Relaxed structures: HgZn4SSe4

In HgZn4SSe4, every Zn atom was replaced by Be, Mg or Cd. Each began in the structure of HgZn4SSe4, and the atoms and the lattice relaxed within its symmetry.

HgZn4SSe4 (R3m), relaxed in SOGGA (VASP):
{"group": "R3m", "cell": {"a": 3.988, "c": 49.389}, "sites": [["Hg", "3a", 0, 0, 0.7979], ["S", "3a", 0, 0, 0.95], ["Se", "3a", 0, 0, 0.1556], ["Se", "3a", 0, 0, 0.3466], ["Se", "3a", 0, 0, 0.5541], ["Se", "3a", 0, 0, 0.7454], ["Zn", "3a", 0, 0, 0.2045], ["Zn", "3a", 0, 0, 0.3958], ["Zn", "3a", 0, 0, 0.6034], ["Zn", "3a", 0, 0, 0.9968]]}

HgZn4SSe4 (R3m), relaxed in r2SCAN+rVV10 (our DFT code):
{"group": "R3m", "cell": {"a": 4.002, "c": 49.677}, "sites": [["Hg", "3a", 0, 0, 0.2022], ["S", "3a", 0, 0, 0.0499], ["Se", "3a", 0, 0, 0.2547], ["Se", "3a", 0, 0, 0.4459], ["Se", "3a", 0, 0, 0.6533], ["Se", "3a", 0, 0, 0.8443], ["Zn", "3a", 0, 0, 0.0032], ["Zn", "3a", 0, 0, 0.3968], ["Zn", "3a", 0, 0, 0.6042], ["Zn", "3a", 0, 0, 0.7955]]}

HgZn4SSe4 (R3m), relaxed in HSE12s (our DFT code):
{"group": "R3m", "cell": {"a": 4.05, "c": 49.972}, "sites": [["Hg", "3a", 0, 0, 0.7984], ["S", "3a", 0, 0, 0.9501], ["Se", "3a", 0, 0, 0.1549], ["Se", "3a", 0, 0, 0.3469], ["Se", "3a", 0, 0, 0.5537], ["Se", "3a", 0, 0, 0.7458], ["Zn", "3a", 0, 0, 0.2041], ["Zn", "3a", 0, 0, 0.3962], ["Zn", "3a", 0, 0, 0.603], ["Zn", "3a", 0, 0, 0.997]]}

HgZn4SSe4 (R3m), relaxed in optB88-vdW (SIESTA):
{"group": "R3m", "cell": {"a": 4.088, "c": 50.754}, "sites": [["Hg", "3a", 0, 0, 0.7981], ["S", "3a", 0, 0, 0.95], ["Se", "3a", 0, 0, 0.1556], ["Se", "3a", 0, 0, 0.3465], ["Se", "3a", 0, 0, 0.5542], ["Se", "3a", 0, 0, 0.7455], ["Zn", "3a", 0, 0, 0.2046], ["Zn", "3a", 0, 0, 0.3955], ["Zn", "3a", 0, 0, 0.6034], ["Zn", "3a", 0, 0, 0.9965]]}

HgBe4SSe4 (R3m), relaxed in SOGGA (VASP):
{"group": "R3m", "cell": {"a": 3.679, "c": 46.526}, "sites": [["Be", "3a", 0, 0, 0.0045], ["Be", "3a", 0, 0, 0.3957], ["Be", "3a", 0, 0, 0.6077], ["Be", "3a", 0, 0, 0.7921], ["Hg", "3a", 0, 0, 0.2043], ["S", "3a", 0, 0, 0.0491], ["Se", "3a", 0, 0, 0.2592], ["Se", "3a", 0, 0, 0.4432], ["Se", "3a", 0, 0, 0.6551], ["Se", "3a", 0, 0, 0.8392]]}

HgBe4SSe4 (R3m), relaxed in r2SCAN+rVV10 (our DFT code):
{"group": "R3m", "cell": {"a": 3.698, "c": 46.804}, "sites": [["Be", "3a", 0, 0, 0.2078], ["Be", "3a", 0, 0, 0.3923], ["Be", "3a", 0, 0, 0.6041], ["Be", "3a", 0, 0, 0.9955], ["Hg", "3a", 0, 0, 0.7957], ["S", "3a", 0, 0, 0.9511], ["Se", "3a", 0, 0, 0.1608], ["Se", "3a", 0, 0, 0.345], ["Se", "3a", 0, 0, 0.5568], ["Se", "3a", 0, 0, 0.7409]]}

HgBe4SSe4 (R3m), relaxed in HSE12s (our DFT code):
{"group": "R3m", "cell": {"a": 3.706, "c": 46.679}, "sites": [["Be", "3a", 0, 0, 0.0045], ["Be", "3a", 0, 0, 0.3959], ["Be", "3a", 0, 0, 0.6077], ["Be", "3a", 0, 0, 0.7922], ["Hg", "3a", 0, 0, 0.2039], ["S", "3a", 0, 0, 0.049], ["Se", "3a", 0, 0, 0.259], ["Se", "3a", 0, 0, 0.4433], ["Se", "3a", 0, 0, 0.6551], ["Se", "3a", 0, 0, 0.8393]]}

HgMg4SSe4 (R3m), relaxed in SOGGA (VASP):
{"group": "R3m", "cell": {"a": 4.185, "c": 51.0}, "sites": [["Hg", "3a", 0, 0, 0.7991], ["Mg", "3a", 0, 0, 0.2026], ["Mg", "3a", 0, 0, 0.3981], ["Mg", "3a", 0, 0, 0.603], ["Mg", "3a", 0, 0, 0.9975], ["S", "3a", 0, 0, 0.9496], ["Se", "3a", 0, 0, 0.1522], ["Se", "3a", 0, 0, 0.3477], ["Se", "3a", 0, 0, 0.5526], ["Se", "3a", 0, 0, 0.7476]]}

HgMg4SSe4 (R3m), relaxed in r2SCAN+rVV10 (our DFT code):
{"group": "R3m", "cell": {"a": 4.185, "c": 51.202}, "sites": [["Hg", "3a", 0, 0, 0.7989], ["Mg", "3a", 0, 0, 0.2027], ["Mg", "3a", 0, 0, 0.398], ["Mg", "3a", 0, 0, 0.6028], ["Mg", "3a", 0, 0, 0.9976], ["S", "3a", 0, 0, 0.9498], ["Se", "3a", 0, 0, 0.1526], ["Se", "3a", 0, 0, 0.3477], ["Se", "3a", 0, 0, 0.5526], ["Se", "3a", 0, 0, 0.7473]]}

HgMg4SSe4 (R3m), relaxed in HSE12s (our DFT code):
{"group": "R3m", "cell": {"a": 4.2, "c": 51.307}, "sites": [["Hg", "3a", 0, 0, 0.2009], ["Mg", "3a", 0, 0, 0.0025], ["Mg", "3a", 0, 0, 0.3972], ["Mg", "3a", 0, 0, 0.6021], ["Mg", "3a", 0, 0, 0.7973], ["S", "3a", 0, 0, 0.0502], ["Se", "3a", 0, 0, 0.2526], ["Se", "3a", 0, 0, 0.4474], ["Se", "3a", 0, 0, 0.6523], ["Se", "3a", 0, 0, 0.8476]]}

HgCd4SSe4 (R3m), relaxed in SOGGA (VASP):
{"group": "R3m", "cell": {"a": 4.262, "c": 52.189}, "sites": [["Cd", "3a", 0, 0, 0.0023], ["Cd", "3a", 0, 0, 0.3977], ["Cd", "3a", 0, 0, 0.6013], ["Cd", "3a", 0, 0, 0.7986], ["Hg", "3a", 0, 0, 0.2002], ["S", "3a", 0, 0, 0.0505], ["Se", "3a", 0, 0, 0.2508], ["Se", "3a", 0, 0, 0.4481], ["Se", "3a", 0, 0, 0.6516], ["Se", "3a", 0, 0, 0.849]]}

HgCd4SSe4 (R3m), relaxed in r2SCAN+rVV10 (our DFT code):
{"group": "R3m", "cell": {"a": 4.285, "c": 52.48}, "sites": [["Cd", "3a", 0, 0, 0.2014], ["Cd", "3a", 0, 0, 0.3988], ["Cd", "3a", 0, 0, 0.6023], ["Cd", "3a", 0, 0, 0.9978], ["Hg", "3a", 0, 0, 0.7997], ["S", "3a", 0, 0, 0.9495], ["Se", "3a", 0, 0, 0.1511], ["Se", "3a", 0, 0, 0.3484], ["Se", "3a", 0, 0, 0.5518], ["Se", "3a", 0, 0, 0.7492]]}

HgCd4SSe4 (R3m), relaxed in HSE12s (our DFT code):
{"group": "R3m", "cell": {"a": 4.308, "c": 52.772}, "sites": [["Cd", "3a", 0, 0, 0.0021], ["Cd", "3a", 0, 0, 0.3979], ["Cd", "3a", 0, 0, 0.6011], ["Cd", "3a", 0, 0, 0.7988], ["Hg", "3a", 0, 0, 0.2002], ["S", "3a", 0, 0, 0.0504], ["Se", "3a", 0, 0, 0.2507], ["Se", "3a", 0, 0, 0.4483], ["Se", "3a", 0, 0, 0.6515], ["Se", "3a", 0, 0, 0.8492]]}

HgCd4SSe4 (R3m), relaxed in optB88-vdW (SIESTA):
{"group": "R3m", "cell": {"a": 4.353, "c": 53.244}, "sites": [["Cd", "3a", 0, 0, 0.2015], ["Cd", "3a", 0, 0, 0.3986], ["Cd", "3a", 0, 0, 0.6023], ["Cd", "3a", 0, 0, 0.9978], ["Hg", "3a", 0, 0, 0.7999], ["S", "3a", 0, 0, 0.9495], ["Se", "3a", 0, 0, 0.1512], ["Se", "3a", 0, 0, 0.3483], ["Se", "3a", 0, 0, 0.5519], ["Se", "3a", 0, 0, 0.749]]}

HgCd4SSe4 (R3m), held on the lattice of HgZn4SSe4, relaxed in SOGGA (VASP):
{"group": "R3m", "cell": {"a": 3.988, "c": 49.389}, "sites": [["Cd", "3a", 0, 0, 0.003], ["Cd", "3a", 0, 0, 0.397], ["Cd", "3a", 0, 0, 0.6019], ["Cd", "3a", 0, 0, 0.7984], ["Hg", "3a", 0, 0, 0.2007], ["S", "3a", 0, 0, 0.0511], ["Se", "3a", 0, 0, 0.2508], ["Se", "3a", 0, 0, 0.4472], ["Se", "3a", 0, 0, 0.6517], ["Se", "3a", 0, 0, 0.8482]]}

HgCd4SSe4 (R3m), held on the lattice of HgZn4SSe4, relaxed in r2SCAN+rVV10 (our DFT code):
{"group": "R3m", "cell": {"a": 4.002, "c": 49.674}, "sites": [["Cd", "3a", 0, 0, 0.2015], ["Cd", "3a", 0, 0, 0.3981], ["Cd", "3a", 0, 0, 0.6028], ["Cd", "3a", 0, 0, 0.9971], ["Hg", "3a", 0, 0, 0.7992], ["S", "3a", 0, 0, 0.9491], ["Se", "3a", 0, 0, 0.1518], ["Se", "3a", 0, 0, 0.3484], ["Se", "3a", 0, 0, 0.5527], ["Se", "3a", 0, 0, 0.7492]]}

HgCd4SSe4 (R3m), held on the lattice of HgZn4SSe4, relaxed in HSE12s (our DFT code):
{"group": "R3m", "cell": {"a": 4.05, "c": 49.972}, "sites": [["Cd", "3a", 0, 0, 0.2014], ["Cd", "3a", 0, 0, 0.3984], ["Cd", "3a", 0, 0, 0.6026], ["Cd", "3a", 0, 0, 0.9974], ["Hg", "3a", 0, 0, 0.7995], ["S", "3a", 0, 0, 0.9492], ["Se", "3a", 0, 0, 0.1514], ["Se", "3a", 0, 0, 0.3484], ["Se", "3a", 0, 0, 0.5524], ["Se", "3a", 0, 0, 0.7493]]}
